Computed properties of LaTaN2O (Fmm2)

The starting structure is a calculated one from the Open Quantum Materials Database.

Structure relaxed by HSE06 in our DFT code. Relaxed separately: r2SCAN (our DFT code) and the machine-learned potential MACE-MPA-0.

Computing times, on virtual CPUs of a shared AMD EPYC server
Method | k-points | One run
HSE06 (our DFT code) | 6×6×6 | 90 s on 4 CPUs
HSE06 (VASP) | 3×3×3 | not given
r2SCAN (our DFT code) | 6×6×6 | 49 s on 1 CPU
SCAN (VASP) | 6×6×6 | not given
TASK (VASP) | 6×6×6 | not given
B3PW91 (VASP) | 3×3×3 | not given
MACE-MPA-0 | n/a | under 1 s on 1 CPU
One run is the wall time to compute the 10-atom cell from scratch, at fixed geometry with those k-points, plus any analysis of its bands, orbitals and charges, which differs between methods. Semilocal runs correct the energies, forces and stresses of HSE06 (VASP) for a coarse k-mesh, and a single run's time leaves them out.

The crystal is orthorhombic (Fmm2). Its primitive cell in extended XYZ format, in Å:
10
Lattice="0 4.0992 4.0653 3.9375 0 4.0653 3.9375 4.0992 0" pbc="T T T"
N 1.969 2.05 2.188
N 5.906 6.149 6.254
N 1.497 4.099 4.193
N 6.378 4.099 4.193
O 3.937 4.099 2.626
O 3.937 4.099 5.705
La 3.937 2.028 4.063
La 3.937 6.17 4.063
Ta 1.947 4.099 6.066
Ta 5.928 4.099 6.066

La has 4 N at 2.52 to 2.72 and 2 O at 2.52 to 2.64 Å; Ta has 4 N at 1.93 to 2.25 and 2 O at 2.02 to 2.04 Å.

Property | HSE06 | r2SCAN | MACE-MPA-0
Band gap (eV) | 1.88 | 1.18 | n/a
Formation energy (eV/atom) | −2.045 | −2.206 | −2.045
Volume per atom (Å³) | 13.12 | 13.23 | 13.38
Harmonic-mean electron mass (m_e) | n/a | 0.404 | n/a
Harmonic-mean hole mass (m_e) | n/a | 1.89 | n/a
Highest TO phonon at Γ (cm⁻¹) | n/a | n/a | 913

In HSE06 the gap is indirect. LDA in the program VASP disagrees on the harmonic-mean hole mass, giving 3.27 m_e. PBEsol in our DFT code disagrees on the harmonic-mean hole mass, giving 2.62 m_e.

A sample of this composition has been made, with a cell that fits Imma (Porter et al., 2014).

At 0 K, PBEsol in our DFT code finds it unstable, with imaginary vibration at the zone centre (down to 33i cm⁻¹).